Relaxed structures: GeSi5N8

One point defect at a time was put into GeSi5N8: N vacancy (site 7 of 8); Si vacancy (site 2 of 5). The perfect cell has 28 atoms. Its lattice was held, and the atoms relaxed.

A neutral N vacancy (site 7 of 8) in GeSi5N8 (Pm), 28-atom cell, spin-polarized, relaxed in PBE (Quantum ESPRESSO):
27
Lattice="0 -5.9138 0 7.759 0 0.0135 -3.8678 2.9569 6.6843" pbc="T T T"
N 5.313 -2.967 0.206
N 5.313 0.011 0.206
Si 5.226 -4.435 1.133
Si 5.263 -1.478 1.176
Si 2.304 -4.435 1.564
Si 2.261 -1.478 1.559
N 1.485 -2.973 2.014
N 1.485 0.016 2.014
N -1.087 -1.478 2.137
N 3.881 -1.478 2.237
N 3.935 -4.435 2.275
Ge -0.304 -3.069 2.66
Ge -0.304 0.112 2.66
Si 4.119 -1.478 3.975
Si 4.118 1.478 4.023
N 0.012 -2.957 4.525
N 4.946 -2.956 4.501
N 0.012 0 4.525
N 4.946 -0.001 4.501
N 2.508 -1.478 4.699
N 2.502 1.478 4.708
Si 1.638 -2.953 5.126
Si 1.638 -0.004 5.126
Si -1.392 -2.957 5.545
Si -1.392 0 5.545
N -1.409 -1.478 6.5
N -1.443 1.478 6.495
